Relaxed structures: Mg2YCu9

The amount of Au in Mg2YCu9 was varied, by putting it in place of one Cu atom (site 1 of 3) in cells of 36 and 12 atoms. In each cell the atoms and the lattice relaxed.

Mg2YCu9 (R-3m), relaxed in PBEsol (our DFT code):
{"group": "R-3m", "cell": {"a": 4.948, "c": 23.847}, "sites": [["Cu", "3b", 0, 0, 0.5], ["Cu", "6c", 0, 0, 0.3331], ["Cu", "18h", 0.0022, 0.5011, 0.9156], ["Mg", "6c", 0, 0, 0.1447], ["Y", "3a", 0, 0, 0]]}

Mg2YCu9 (R-3m), relaxed in OFR2 (VASP):
{"group": "R-3m", "cell": {"a": 4.951, "c": 23.83}, "sites": [["Cu", "3b", 0, 0, 0.5], ["Cu", "6c", 0, 0, 0.3332], ["Cu", "18h", 0.0023, 0.5011, 0.9155], ["Mg", "6c", 0, 0, 0.1452], ["Y", "3a", 0, 0, 0]]}

Mg2YCu9 (R-3m), relaxed in HSE06 (our DFT code):
{"group": "R-3m", "cell": {"a": 5.042, "c": 24.295}, "sites": [["Cu", "3b", 0, 0, 0.5], ["Cu", "6c", 0, 0, 0.3331], ["Cu", "18h", 0.0024, 0.5012, 0.9154], ["Mg", "6c", 0, 0, 0.1449], ["Y", "3a", 0, 0, 0]]}

Au substituting for Cu (site 1 of 3) in Mg2YCu9 (R-3m), 3.7% Au, relaxed in r2SCAN (our DFT code):
{"group": "C2/m", "cell": {"a": 8.63, "b": 14.94, "c": 8.569, "beta": 109.5}, "sites": [["Au", "2c", 0, 0, 0.5], ["Cu", "4h", 0, 0.333, 0.5], ["Cu", "4i", 0.0843, 0, 0.2424], ["Cu", "4i", 0.1708, 0, 0.0031], ["Cu", "8j", 0.0848, 0.3323, 0.2529], ["Cu", "8j", 0.1642, 0.4171, 0.746], ["Cu", "8j", 0.165, 0.332, 0.9988], ["Cu", "8j", 0.1665, 0.2498, 0.7468], ["Cu", "8j", 0.172, 0.0854, 0.7577], ["Mg", "4i", 0.1431, 0.5, 0.4347], ["Mg", "8j", 0.1457, 0.1675, 0.4348], ["Y", "2b", 0, 0.5, 0], ["Y", "4g", 0, 0.1659, 0]]}

Au substituting for Cu (site 1 of 3) in Mg2YCu9 (R-3m), 3.7% Au, relaxed in PBEsol (our DFT code):
{"group": "C2/m", "cell": {"a": 8.585, "b": 14.862, "c": 8.532, "beta": 109.49}, "sites": [["Au", "2c", 0, 0, 0.5], ["Cu", "4h", 0, 0.333, 0.5], ["Cu", "4i", 0.0841, 0, 0.2423], ["Cu", "4i", 0.171, 0, 0.0031], ["Cu", "8j", 0.0848, 0.3323, 0.2528], ["Cu", "8j", 0.1643, 0.4171, 0.7463], ["Cu", "8j", 0.1649, 0.3319, 0.9989], ["Cu", "8j", 0.1666, 0.2498, 0.747], ["Cu", "8j", 0.1719, 0.0853, 0.7577], ["Mg", "4i", 0.1427, 0.5, 0.4331], ["Mg", "8j", 0.1451, 0.1674, 0.4332], ["Y", "2b", 0, 0.5, 0], ["Y", "4g", 0, 0.1658, 0]]}

Au substituting for Cu (site 1 of 3) in Mg2YCu9 (R-3m), 3.7% Au, relaxed in HSE06 (our DFT code):
{"group": "C2/m", "cell": {"a": 8.735, "b": 15.138, "c": 8.691, "beta": 109.5}, "sites": [["Au", "2c", 0, 0, 0.5], ["Cu", "4h", 0, 0.333, 0.5], ["Cu", "4i", 0.0849, 0, 0.2438], ["Cu", "4i", 0.1701, 0, 0.003], ["Cu", "8j", 0.0852, 0.3321, 0.2533], ["Cu", "8j", 0.1637, 0.4172, 0.746], ["Cu", "8j", 0.1651, 0.3322, 0.9991], ["Cu", "8j", 0.1663, 0.2498, 0.7468], ["Cu", "8j", 0.1711, 0.0853, 0.7568], ["Mg", "4i", 0.1439, 0.5, 0.4343], ["Mg", "8j", 0.145, 0.167, 0.4344], ["Y", "2b", 0, 0.5, 0], ["Y", "4g", 0, 0.1658, 0]]}

Au substituting for Cu (site 1 of 3) in Mg2YCu9 (R-3m), 11.1% Au, relaxed in r2SCAN (our DFT code):
{"group": "R-3m", "cell": {"a": 4.969, "c": 25.014}, "sites": [["Au", "3b", 0, 0, 0.5], ["Cu", "6c", 0, 0, 0.333], ["Cu", "18h", 0.0039, 0.502, 0.9193], ["Mg", "6c", 0, 0, 0.1437], ["Y", "3a", 0, 0, 0]]}

Au substituting for Cu (site 1 of 3) in Mg2YCu9 (R-3m), 11.1% Au, relaxed in PBEsol (our DFT code):
{"group": "R-3m", "cell": {"a": 4.946, "c": 24.883}, "sites": [["Au", "3b", 0, 0, 0.5], ["Cu", "6c", 0, 0, 0.333], ["Cu", "18h", 0.0037, 0.5019, 0.9193], ["Mg", "6c", 0, 0, 0.1432], ["Y", "3a", 0, 0, 0]]}

Au substituting for Cu (site 1 of 3) in Mg2YCu9 (R-3m), 11.1% Au, relaxed in OFR2 (VASP):
{"group": "R-3m", "cell": {"a": 4.946, "c": 24.874}, "sites": [["Au", "3b", 0, 0, 0.5], ["Cu", "6c", 0, 0, 0.333], ["Cu", "18h", 0.004, 0.502, 0.9192], ["Mg", "6c", 0, 0, 0.1438], ["Y", "3a", 0, 0, 0]]}

Au substituting for Cu (site 1 of 3) in Mg2YCu9 (R-3m), 11.1% Au, relaxed in HSE06 (our DFT code):
{"group": "R-3m", "cell": {"a": 5.022, "c": 25.395}, "sites": [["Au", "3b", 0, 0, 0.5], ["Cu", "6c", 0, 0, 0.3327], ["Cu", "18h", 0.0031, 0.5016, 0.919], ["Mg", "6c", 0, 0, 0.1439], ["Y", "3a", 0, 0, 0]]}
